Computed properties of Ca2SiCO6 (R32)

The starting structure is that of CaCO3 (R-3c), with half of the C replaced by Si in one ordered arrangement.

VASP relaxed the cell in PBE, with PBE PAW potentials (C, O, Si, Ca_sv), a 520 eV cutoff, Gaussian smearing of 0.02 eV. That geometry also served for the hybrid HSE06 (VASP) and r2SCAN+D3(BJ) (VASP). A copy was also relaxed with the machine-learned potential SevenNet-l3i5.

Computing times, on virtual CPUs of a shared server
Method | k-points | One run
PBE (VASP) | 6×6×6 | 3.2 min on 1 CPU
r2SCAN+D3(BJ) (VASP) | 6×6×6 | 6.3 min on 2 CPUs
HSE06 (VASP) | 3×3×3 | 3.6 min on 6 CPUs
SevenNet-l3i5 | n/a | under 1 s on 1 CPU
One run is the wall time to compute the 10-atom cell from scratch, at fixed geometry with those k-points, plus any analysis of its bands, orbitals and charges, which differs between methods.

The formation energy's elemental references include diamond-cubic C.

The crystal is trigonal (R32). Its primitive cell in POSCAR format:
Ca2SiCO6
1.0
2.6322 -4.559 0
5.2643 0 0
-2.6322 1.5197 5.6583
C O Si Ca
1 6 1 2
Direct
0.5 0.5 0.5
0 0.6999 0
0.3001 0 0
0.748 0.252 0.5
0.5 0.748 0.5
0.252 0.5 0.5
0.6999 0.3001 0
0 0 0
0.7512 0.7512 0.2537
0.2488 0.2488 0.7463

Ca has 6 O at 2.34 to 2.45 Å; Si has 3 O at 1.58 Å; C has 3 O at 1.31 Å.

Property | Method and value
Band gap (eV) | PBE gives 3.75, HSE06 gives 5.58, r2SCAN+D3(BJ) gives 4.33
Formation energy (eV/atom) | PBE gives −2.502, SevenNet-l3i5 gives −2.482
Volume per atom (Å³) | PBE gives 13.58, SevenNet-l3i5 gives 13.54
Bulk modulus (GPa) | PBE gives 69, SevenNet-l3i5 gives 66
Harmonic-mean electron mass (m_e) | PBE gives 0.723, r2SCAN+D3(BJ) gives 0.706
Shear modulus (GPa) | PBE gives 30, SevenNet-l3i5 gives 29

In PBE the gap is indirect; the valence edge is mainly O p.

At 0 K, PBE finds no imaginary vibration at the zone centre.